Relaxed structures: TaNbP2

The amount of Hf in TaNbP2 was varied, by putting it in place of one Ta atom (site 3 of 4) in cells of 32 and 16 atoms. In each cell the atoms and the lattice relaxed.

TaNbP2 (Pmm2), relaxed in PBE (Quantum ESPRESSO):
{"group": "Pmm2", "cell": {"a": 3.337, "b": 3.344, "c": 22.869}, "sites": [["Nb", "1a", 0, 0, 0.7503], ["Nb", "1b", 0, 0.5, 0.3748], ["Nb", "1b", 0, 0.5, 0.8755], ["Nb", "1c", 0.5, 0, 0.6249], ["P", "1a", 0, 0, 0.0414], ["P", "1a", 0, 0, 0.5412], ["P", "1b", 0, 0.5, 0.1662], ["P", "1b", 0, 0.5, 0.6665], ["P", "1c", 0.5, 0, 0.4163], ["P", "1c", 0.5, 0, 0.9167], ["P", "1d", 0.5, 0.5, 0.2911], ["P", "1d", 0.5, 0.5, 0.7916], ["Ta", "1a", 0, 0, 0.2496], ["Ta", "1c", 0.5, 0, 0.1248], ["Ta", "1d", 0.5, 0.5, 0.0001], ["Ta", "1d", 0.5, 0.5, 0.4996]]}

TaNbP2 (Pmm2), relaxed in r2SCAN (VASP):
{"group": "Pmm2", "cell": {"a": 3.334, "b": 3.338, "c": 22.908}, "sites": [["Nb", "1a", 0, 0, 0.7504], ["Nb", "1b", 0, 0.5, 0.3743], ["Nb", "1b", 0, 0.5, 0.8761], ["Nb", "1c", 0.5, 0, 0.6244], ["P", "1a", 0, 0, 0.0419], ["P", "1a", 0, 0, 0.5405], ["P", "1b", 0, 0.5, 0.1661], ["P", "1b", 0, 0.5, 0.6664], ["P", "1c", 0.5, 0, 0.4163], ["P", "1c", 0.5, 0, 0.9178], ["P", "1d", 0.5, 0.5, 0.2904], ["P", "1d", 0.5, 0.5, 0.7922], ["Ta", "1a", 0, 0, 0.2491], ["Ta", "1c", 0.5, 0, 0.1248], ["Ta", "1d", 0.5, 0.5, 0.0007], ["Ta", "1d", 0.5, 0.5, 0.4992]]}

Hf substituting for Ta (site 3 of 4) in TaNbP2 (Pmm2), 12.5% Hf, relaxed in PBE (Quantum ESPRESSO):
32
Lattice="-3.3566 3.342 0 3.3566 3.342 0 0 3.342 -22.9352" pbc="T T T"
Ta -1.678 5.013 -22.931
Ta 1.678 5.013 -22.931
P 0 5.013 -21.028
P 0 8.355 -21.028
Nb -1.678 6.684 -20.091
Nb 1.678 6.684 -20.091
P -1.678 5.013 -18.175
P 1.678 5.013 -18.175
Nb 0 3.342 -17.238
Nb 0 6.684 -17.238
P -1.678 6.687 -15.324
P 1.678 6.681 -15.324
Nb -0.004 5.013 -14.38
Nb 0.004 8.355 -14.38
P 0 3.342 -12.473
P 0 6.684 -12.473
Ta -1.678 5.013 -11.474
Hf 1.678 5.013 -11.466
P 0.041 1.671 -9.519
P -0.041 5.013 -9.519
Nb -1.678 3.347 -8.549
Nb 1.678 3.337 -8.549
P -1.678 5.013 -6.635
P 1.678 5.013 -6.642
Ta 0 3.342 -5.686
Ta 0 6.684 -5.686
P -1.678 3.342 -3.785
P 1.678 3.342 -3.785
Ta 0 1.671 -2.84
Ta 0 5.013 -2.84
P 0 3.342 -0.935
P 0 6.684 -0.935

Hf substituting for Ta (site 3 of 4) in TaNbP2 (Pmm2), 25% Hf, relaxed in PBE (Quantum ESPRESSO):
16
Lattice="0 -3.3472 0 -3.3605 0 0 0 0 -23.0775" pbc="T T T"
Ta -1.68 -1.674 -23.07
P 0 -1.674 -21.168
Nb -1.68 0 -20.233
P -1.68 -1.674 -18.318
Nb 0 0 -17.383
P -1.68 0 -15.471
Nb 0 -1.674 -14.527
P 0 0 -12.631
Hf -1.68 -1.674 -11.544
P 0 -1.674 -9.526
Nb -1.68 0 -8.53
P -1.68 -1.674 -6.631
Ta 0 0 -5.676
P -1.68 0 -3.777
Ta 0 -1.674 -2.833
P 0 0 -0.929

Hf substituting for Ta (site 3 of 4) in TaNbP2 (Pmm2), 25% Hf, relaxed in r2SCAN (VASP):
16
Lattice="0 -3.3435 0 -3.3546 0 0 0 0 -23.1097" pbc="T T T"
P 0 -1.672 -21.22
Nb -1.677 0 -20.272
P -1.677 -1.672 -18.351
Nb 0 0 -17.405
P -1.677 0 -15.485
Nb 0 -1.672 -14.532
P 0 0 -12.626
Hf -1.677 -1.672 -11.552
P 0 -1.672 -9.547
Nb -1.677 0 -8.539
P -1.677 -1.672 -6.63
Ta 0 0 -5.676
P -1.677 0 -3.783
Ta 0 -1.672 -2.839
P 0 0 -0.942
Ta -1.677 -1.672 -0.004
